K6TiCr2F18 (P321)

The starting structure is that of Na2TiF6 (P321), with the Ti on one of its sites replaced by Cr, and Na replaced by K.

Method
VASP relaxed the atoms and the lattice in PBE+U, with PBE PAW potentials (F, K_sv, Ti_pv, Cr_pv), a 520 eV cutoff, Gaussian smearing of 0.05 eV, U = 3.7 eV on Cr d and 3×3×4 k-points along the computed cell's own vectors. r2SCAN was run once at that geometry, with no U, from the same starting spins. Its potential for Cr has the 3p shell in the core. The spins are collinear and spin–orbit coupling is left out, so no moment has an orbital part. An atom's moment is the part within a sphere round it, so the atoms' moments needn't add up to the cell's. In a test, such moments on V to Ni lay typically 0.2 to 0.4 μB from measured ordered moments. In a test, a search of spin orders like the one below ended with antiparallel spins for three in four known antiferromagnets, and with parallel ones for seven in eight ferromagnets.

Computing times, on virtual CPUs of a shared Intel Xeon server
Method | k-points | Work | Runs | Total CPU time
PBE+U (VASP) | 3×3×4 | 1 cell of 27 atoms, relaxed | 3 | 3 h
r2SCAN (VASP) | 3×3×4 | 1 cell of 27 atoms, fixed geometry | 1 | 2.7 h
A total includes any relaxation, mostly from another method's geometry, and further runs for band edges, spin states, other properties or references, whose cells and meshes can differ.

The PBE+U formation energy is against the pure elements, each relaxed by the same method but with no U on Cr. It includes the fitted corrections of Wang et al. (2021) that the Materials Project uses: −0.462 eV for each F and −1.999 eV for each Cr. In a test on known compounds, such values lay typically 0.05 eV per atom from measured enthalpies, and over 0.18 in one case of ten. It doesn't show whether the crystal is stable against other compounds.

Structure
The crystal is trigonal, P321 (No. 150), with a = 10.136 Å, c = 5.845 Å. These and the sites are of the conventional cell, and the computed one has 27 atoms.

Element | Site | Position | Spin moment in PBE+U (μB) | Spin moment in r2SCAN (μB)
F | 6g | 0.4942, 0.2639, 0.3148 | −0.01 | 0.00
F | 6g | 0.1005, 0.1762, 0.1862 | 0.00 | 0.00
F | 6g | 0.1615, 0.5621, 0.3154 | 0.00 | 0.00
K | 3e | 0, 0.6158, 0 | 0.00 | 0.00
K | 3f | 0, 0.2834, 1/2 | 0.00 | 0.00
Ti | 1a | 0, 0, 0 | 0.00 | 0.00
Cr | 2d | 2/3, 1/3, 0.4996 | 2.00 | 1.96

Results
Net spin moment of the 27-atom cell: PBE+U gives 4.00 μB, r2SCAN gives 4.01 μB
Formation energy: PBE+U gives −3.177 eV/atom
Volume: PBE+U gives 19.26 Å³ per atom

In PBE+U the state given has parallel spins, and a gap at the computed k-points. Its spins started with sizes of 0.6 μB on Ti and 4 μB on Cr. The crystal was first relaxed from a start with parallel spins, and one other pattern of signs was then tried at that geometry. The first state is the one given. The other had antiparallel spins that cancel, and lay within 1 meV per atom of Cr of it, above or below. So small a difference leaves the true order open. The relaxation kept the symmetry of the atoms and their starting spins. Any distortions of under 0.02 Å were then averaged out.